Relaxed structures: ZrWCS

In ZrWCS, one S atom in 8 (next to 6 Zr) was replaced by O, Br or Te. All runs used one cell of 32 atoms, in which the atoms and the lattice relaxed.

O substituting for S (next to 6 Zr) in ZrWCS (P-6m2), 1 in 8, relaxed in PBEsol (VASP):
{"group": "P-6m2", "cell": {"a": 6.556, "c": 11.574}, "sites": [["C", "2h", "1/3", "2/3", 0.2558], ["C", "6n", 0.336, 0.168, 0.2325], ["O", "1b", 0, 0, 0.5], ["S", "1e", "2/3", "1/3", 0], ["S", "3j", 0.1685, 0.337, 0], ["S", "3k", 0.5032, 0.0063, 0.5], ["W", "2g", 0, 0, 0.1564], ["W", "6n", 0.0223, 0.5112, 0.1522], ["Zr", "2i", "2/3", "1/3", 0.3394], ["Zr", "6n", 0.1604, 0.3209, 0.3507]]}

Br substituting for S (next to 6 Zr) in ZrWCS (P-6m2), 1 in 8, relaxed in PBEsol (VASP):
{"group": "P-6m2", "cell": {"a": 6.611, "c": 11.769}, "sites": [["Br", "1b", 0, 0, 0.5], ["C", "2h", "1/3", "2/3", 0.2202], ["C", "6n", 0.3325, 0.1662, 0.2363], ["S", "1e", "2/3", "1/3", 0], ["S", "3j", 0.1646, 0.3292, 0], ["S", "3k", 0.0047, 0.5024, 0.5], ["W", "2g", 0, 0, 0.1516], ["W", "6n", 0.5086, 0.0173, 0.1495], ["Zr", "2i", "2/3", "1/3", 0.3464], ["Zr", "6n", 0.1722, 0.3443, 0.3358]]}

Te substituting for S (next to 6 Zr) in ZrWCS (P-6m2), 1 in 8, relaxed in PBEsol (VASP):
{"group": "P-6m2", "cell": {"a": 6.633, "c": 11.805}, "sites": [["C", "2h", "1/3", "2/3", 0.2161], ["C", "6n", 0.3328, 0.1664, 0.2357], ["S", "1e", "2/3", "1/3", 0], ["S", "3j", 0.1646, 0.3292, 0], ["S", "3k", 0.0055, 0.5028, 0.5], ["Te", "1b", 0, 0, 0.5], ["W", "2g", 0, 0, 0.149], ["W", "6n", 0.511, 0.0219, 0.1479], ["Zr", "2i", "2/3", "1/3", 0.3466], ["Zr", "6n", 0.1722, 0.3444, 0.3336]]}
